Pr2MnGe2O8 (Imm2)

The starting structure is that of Pr2CuGe2O8 (Cm), with Cu replaced by Mn.

VASP relaxed the atoms and the lattice in PBE+U, with PBE PAW potentials (O, Mn_pv, Ge_d, Pr_3), a 520 eV cutoff, Gaussian smearing of 0.05 eV, U = 3.9 eV on Mn d and 3×3×5 k-points along the computed cell's own vectors. r2SCAN was run once at that geometry, with no U, from the same starting spins. The spins are collinear and spin–orbit coupling is left out, so no moment has an orbital part. An atom's moment is the part within a sphere round it, so the atoms' moments needn't add up to the cell's. In a test, such moments on V to Ni lay typically 0.2 to 0.4 μB from measured ordered moments. In a test, a search of spin orders like the one below ended with antiparallel spins for three in four known antiferromagnets, and with parallel ones for seven in eight ferromagnets.

Computing times, on virtual CPUs of a shared server
Method | k-points | Work | Runs | Total CPU time
PBE+U (VASP) | 3×3×5 | 1 cell of 26 atoms, relaxed | 4 | 2.9 h
r2SCAN (VASP) | 3×3×5 | 1 cell of 26 atoms, fixed geometry | 1 | 60 min
A total includes any relaxation, mostly from another method's geometry, and further runs for band edges, spin states, other properties or references, whose cells and meshes can differ.

The 4f electrons of Pr are frozen in the core, as in Pr³⁺, so no computed moment includes theirs. By Hund's rules the free ion has 3.2 μB, from spin and orbit together, and a crystal's field can lower that. The PBE+U formation energy is against the pure elements, each relaxed by the same method but with no U on Mn. It includes the fitted corrections of Wang et al. (2021) that the Materials Project uses: −0.687 eV for each O and −1.668 eV for each Mn. In a test on known compounds, such values lay typically 0.05 eV per atom from measured enthalpies, and over 0.18 in one case of ten. It doesn't show whether the crystal is stable against other compounds.

The crystal is orthorhombic (Imm2). Its 26-atom cell in JSON:
{"lattice_angstrom": [[4.9433, -7.9474, -0.1032], [4.9433, 7.9474, -0.1032], [-2.7392, 0.0, 4.5291]], "species": ["O", "O", "O", "O", "O", "O", "O", "O", "O", "O", "O", "O", "O", "O", "O", "O", "Mn", "Mn", "Ge", "Ge", "Ge", "Ge", "Pr", "Pr", "Pr", "Pr"], "fractional": [[0.6026, 0.0743, 0.8863], [0.0743, 0.6026, 0.8863], [0.2578, 0.0779, 0.5994], [0.0779, 0.2578, 0.5994], [0.4983, 0.4983, 0.0042], [0.2615, 0.7331, 0.5452], [0.7331, 0.2615, 0.5452], [0.577, 0.7587, 0.7593], [0.7587, 0.577, 0.7593], [0.3329, 0.3329, 0.3418], [0.8374, 0.8374, 0.3433], [0.5015, 0.8342, 0.2276], [0.8342, 0.5015, 0.2276], [0.0028, 0.0028, 0.0117], [0.3467, 0.989, 0.0601], [0.989, 0.3467, 0.0601], [0.3777, 0.958, 0.4342], [0.958, 0.3777, 0.4342], [0.1679, 0.1679, 0.3944], [0.4597, 0.876, 0.9113], [0.876, 0.4597, 0.9113], [0.6679, 0.6679, 0.9701], [0.5322, 0.2964, 0.1723], [0.2964, 0.5322, 0.1723], [0.8035, 0.0394, 0.6794], [0.0394, 0.8035, 0.6794]]}

Spin moments in μB, without the 4f electrons of Pr, in the same order of atoms:
PBE+U: 0.02 −0.02 0.02 −0.02 0.00 0.02 −0.02 0.00 0.00 0.00 0.00 0.02 −0.02 0.00 0.02 −0.02 4.58 −4.58 0.00 0.00 0.00 0.00 0.00 0.00 0.00 0.00
r2SCAN: 0.03 −0.03 0.04 −0.04 0.00 0.03 −0.03 0.00 0.00 0.00 0.00 0.03 −0.03 0.00 0.03 −0.03 4.48 −4.48 0.00 0.00 0.00 0.00 0.00 0.00 0.00 0.00

Net spin moment of the 26-atom cell, without the 4f electrons of Pr: PBE+U gives 0.00 μB, r2SCAN gives 0.00 μB
Formation energy: PBE+U gives −2.826 eV/atom
Volume: PBE+U gives 13.51 Å³ per atom

In PBE+U the state given has antiparallel spins that cancel, and a gap at the computed k-points. Its spins started with sizes of 5 μB on Mn. The crystal was first relaxed from a start with parallel spins, and one other pattern of signs was then tried at that geometry. That lay 8 meV per atom of Mn below the first state, so it was relaxed in its turn and is the one given. The first had parallel spins, with a net moment of 10.00 μB for this cell. So small a difference leaves the true order open. The relaxation kept the symmetry of the atoms and their starting spins. Any distortions of under 0.02 Å were then averaged out. The crystal started in the space group Cm and ended in Imm2. That change may belong to this one state at 0 K, and need not be seen in a sample.